Computed properties of Nb12CuPb3 (Fm-3)

Nb12CuPb3 was modelled from Nb3Au (Pm-3n) by replacing Au by Cu, then replacing 75% of the Cu by Pb in an ordered pattern.

Structure relaxed by r2SCAN in our DFT code. Relaxed separately: the hybrid HSE06 (our DFT code), PBEsol (Quantum ESPRESSO) and the machine-learned potential PET-MAD-S 1.6.

Computing times, on virtual CPUs of a shared AMD EPYC server
Method | k-points | One run
r2SCAN (our DFT code) | 7×7×7 | 88 s on 1 CPU
r2SCAN (VASP) | 7×7×7 | not given
PBEsol (Quantum ESPRESSO) | 7×7×7 | not given
r2SCAN+SOC (our DFT code) | 7×7×7 | 70 s on 4 CPUs
HSEsol (our DFT code) | 7×7×7 | 60 s on 16 CPUs
HSE06 (our DFT code) | 7×7×7 | 71 s on 16 CPUs
PET-MAD-S 1.6 | n/a | under 1 s on 1 CPU
One run is the wall time to compute the 16-atom cell from scratch, at fixed geometry with those k-points, plus any analysis of its bands, orbitals and charges, which differs between methods.

HSE06 tends to make a metal's bands too wide and its moments too large, so a GGA is often nearer to measurement. The density of states is a broadened average over interpolated bands, and can be 20% or more from the value at the Fermi level itself.

Method | Formation energy (eV/atom) | Volume per atom (Å³) | Bulk modulus (GPa) | Density of states within 0.4 eV of E_F (states/eV per atom)
r2SCAN | 0.065 | 18.59 | n/a | 1.21
HSE06 | 0.066 | 18.39 | n/a | 1.03
PBEsol | 0.088 | 18.07 | n/a | 1.23
PET-MAD-S 1.6 | 0.048 | 18.71 | 132 | n/a

It has no band gap in r2SCAN, and the states at the Fermi level are mainly Nb d. It has none in HSEsol or HSE06 either.

At 0 K, PET-MAD-S 1.6 finds no imaginary vibration at the zone centre. In r2SCAN it is unstable against its elements.

The crystal is cubic (Fm-3). Its primitive cell in extended XYZ format, in Å:
16
Lattice="0 5.2986 5.2986 0 -5.2986 5.2986 5.2986 0 5.2986" pbc="T T T"
Nb 1.287 0 2.536
Nb 1.287 0 8.061
Nb 4.012 0 13.36
Nb 4.012 0 7.834
Nb 2.763 -1.287 5.299
Nb 2.536 -1.287 10.597
Nb 2.536 1.287 10.597
Nb 2.763 1.287 5.299
Nb 0 2.763 4.012
Nb 0 -2.763 4.012
Nb 0 -2.763 6.585
Nb 0 2.763 6.585
Cu 0 0 0
Pb 0 0 5.299
Pb 2.649 -2.649 7.948
Pb 2.649 2.649 7.948